Relaxed structures: SrCa2Zn2

Films of SrCa2Zn2 with (100) faces were cut to different thicknesses. Each has the bulk's composition, and bare surfaces. Indices refer to the conventional cell of the ordered crystal (C2/m). The in-plane lattice was held at the bulk's, and all atoms relaxed.

SrCa2Zn2 (Cmmm), relaxed in r2SCAN (our DFT code):
{"group": "Cmmm", "cell": {"a": 4.463, "b": 16.478, "c": 4.319}, "sites": [["Ca", "4j", 0, 0.3438, 0.5], ["Sr", "2a", 0, 0, 0], ["Zn", "4i", 0, 0.2081, 0]]}

SrCa2Zn2 (Cmmm), relaxed in rev-vdW-DF2 (CP2K):
{"group": "Cmmm", "cell": {"a": 4.482, "b": 16.458, "c": 4.259}, "sites": [["Ca", "4j", 0, 0.3449, 0.5], ["Sr", "2a", 0, 0, 0], ["Zn", "4i", 0, 0.2056, 0]]}

The (100) surface of SrCa2Zn2 (Cmmm), 4.4 Å film, relaxed in r2SCAN (our DFT code):
10
Lattice="4.3203 0 0 0 16.4827 0 0 0 15.1895" pbc="T T F"
Sr 0.004 8.241 6.384
Ca 2.165 2.58 6.457
Ca 2.165 13.903 6.457
Zn 0.004 4.965 6.688
Zn 0.004 11.518 6.688
Zn 0.004 3.277 8.501
Zn 0.004 13.206 8.501
Ca 2.165 5.662 8.732
Ca 2.165 10.821 8.732
Sr 0.004 0 8.805

The (100) surface of SrCa2Zn2 (Cmmm), 4.4 Å film, relaxed in PBEsol (our DFT code):
10
Lattice="4.2285 0 0 0 16.2729 0 0 0 15.1895" pbc="T T F"
Sr 0.005 8.136 6.316
Ca 2.119 2.507 6.515
Ca 2.119 13.766 6.515
Zn 0.004 4.896 6.644
Zn 0.004 11.377 6.644
Zn 0.004 3.24 8.545
Zn 0.004 13.032 8.545
Ca 2.119 5.63 8.674
Ca 2.119 10.643 8.674
Sr 0.004 0 8.873

The (100) surface of SrCa2Zn2 (Cmmm), 4.4 Å film, relaxed in rev-vdW-DF2 (CP2K):
10
Lattice="4.2615 0 0 0 16.4414 0 0 0 15.1895" pbc="T T F"
Sr 0.004 8.221 6.172
Ca 2.135 2.443 6.541
Ca 2.135 13.999 6.541
Zn 0.004 4.926 6.598
Zn 0.004 11.516 6.598
Zn 0.004 3.295 8.592
Ca 2.135 5.778 8.648
Ca 2.135 10.664 8.648
Zn 0.004 13.146 8.592
Sr 0.004 0 9.017

The (100) surface of SrCa2Zn2 (Cmmm), 6.6 Å film, relaxed in r2SCAN (our DFT code):
15
Lattice="4.3203 0 0 0 16.4827 0 0 0 17.3791" pbc="T T F"
Sr 0.006 8.241 5.986
Ca 2.166 2.86 6.539
Ca 2.166 13.623 6.539
Zn 0.006 5.068 6.721
Zn 0.006 11.414 6.721
Sr 0.006 0 8.69
Zn 0.006 3.419 8.69
Ca 2.166 6.108 8.69
Ca 2.166 10.375 8.69
Zn 0.006 13.064 8.69
Zn 0.006 5.068 10.658
Zn 0.006 11.414 10.658
Ca 2.166 2.86 10.84
Ca 2.166 13.623 10.84
Sr 0.006 8.241 11.393

The (100) surface of SrCa2Zn2 (Cmmm), 6.6 Å film, relaxed in PBEsol (our DFT code):
15
Lattice="4.2285 0 0 0 16.2729 0 0 0 17.3791" pbc="T T F"
Sr 0.006 8.136 6.105
Ca 2.12 2.735 6.549
Ca 2.12 13.538 6.549
Zn 0.006 4.97 6.697
Zn 0.006 11.303 6.697
Sr 0.006 0 8.69
Zn 0.006 3.327 8.69
Ca 2.12 5.96 8.69
Ca 2.12 10.313 8.69
Zn 0.006 12.946 8.69
Zn 0.006 4.97 10.682
Zn 0.006 11.303 10.682
Ca 2.12 2.735 10.83
Ca 2.12 13.538 10.83
Sr 0.006 8.136 11.274

The (100) surface of SrCa2Zn2 (Cmmm), 6.6 Å film, relaxed in rev-vdW-DF2 (CP2K):
15
Lattice="4.2615 0 0 0 16.4414 0 0 0 17.3791" pbc="T T F"
Sr 0.006 8.221 6.011
Ca 2.137 2.754 6.502
Ca 2.137 13.688 6.502
Zn 0.006 5.034 6.667
Zn 0.006 11.408 6.667
Sr 0.006 0 8.69
Zn 0.006 3.321 8.69
Ca 2.137 6.062 8.69
Ca 2.137 10.38 8.69
Zn 0.006 13.12 8.69
Zn 0.006 5.034 10.712
Zn 0.006 11.408 10.712
Ca 2.137 2.754 10.877
Ca 2.137 13.688 10.877
Sr 0.006 8.221 11.368

The (100) surface of SrCa2Zn2 (Cmmm), 8.8 Å film, relaxed in r2SCAN (our DFT code):
20
Lattice="4.3203 0 0 0 16.4827 0 0 0 19.5686" pbc="T T F"
Sr 0.007 8.241 6.19
Ca 2.168 3.056 6.412
Ca 2.168 13.427 6.412
Zn 0.007 5.15 6.79
Zn 0.007 11.332 6.79
Sr 0.007 0 8.202
Zn 0.007 3.438 8.669
Zn 0.007 13.045 8.669
Ca 2.168 5.942 8.879
Ca 2.168 10.541 8.879
Ca 2.168 2.3 10.69
Ca 2.168 14.183 10.69
Zn 0.007 4.804 10.899
Zn 0.007 11.679 10.899
Sr 0.007 8.241 11.366
Zn 0.007 3.091 12.779
Zn 0.007 13.392 12.779
Ca 2.168 5.185 13.157
Ca 2.168 11.297 13.157
Sr 0.007 0 13.379

The (100) surface of SrCa2Zn2 (Cmmm), 8.8 Å film, relaxed in PBEsol (our DFT code):
20
Lattice="4.2285 0 0 0 16.2729 0 0 0 19.5686" pbc="T T F"
Sr 0.007 8.136 6.302
Ca 2.122 2.748 6.497
Ca 2.122 13.525 6.497
Zn 0.007 4.961 6.682
Zn 0.007 11.312 6.682
Sr 0.007 0 8.541
Zn 0.007 3.334 8.693
Zn 0.007 12.939 8.693
Ca 2.121 5.757 8.761
Ca 2.121 10.516 8.761
Ca 2.122 2.38 10.808
Ca 2.122 13.893 10.808
Zn 0.007 4.802 10.875
Zn 0.007 11.471 10.875
Sr 0.007 8.136 11.027
Zn 0.007 3.175 12.887
Zn 0.007 13.097 12.887
Ca 2.121 5.388 13.072
Ca 2.121 10.885 13.072
Sr 0.007 0 13.267
